Relaxed structures: CdS

In CdS, a fraction x of the S atoms was replaced by Se. Every composition used one cell of 8 atoms with 4 of these sites, and the atoms and the lattice relaxed.

Cd4SeS3 (P-43m), relaxed in LDA (CP2K):
{"group": "P-43m", "cell": {"a": 5.86}, "sites": [["Cd", "4e", 0.2445, 0.2445, 0.7555], ["S", "3d", 0, 0, 0.5], ["Se", "1b", 0.5, 0.5, 0.5]]}

Cd2SeS (P-4m2), relaxed in LDA (CP2K):
{"group": "P-4m2", "cell": {"a": 4.186, "c": 5.918}, "sites": [["Cd", "2g", 0, 0.5, 0.2388], ["S", "1b", 0.5, 0.5, 0], ["Se", "1d", 0, 0, 0.5]]}

Cd4Se3S (P-43m), relaxed in LDA (CP2K):
{"group": "P-43m", "cell": {"a": 5.979}, "sites": [["Cd", "4e", 0.2557, 0.2557, 0.7443], ["S", "1b", 0.5, 0.5, 0.5], ["Se", "3d", 0, 0, 0.5]]}
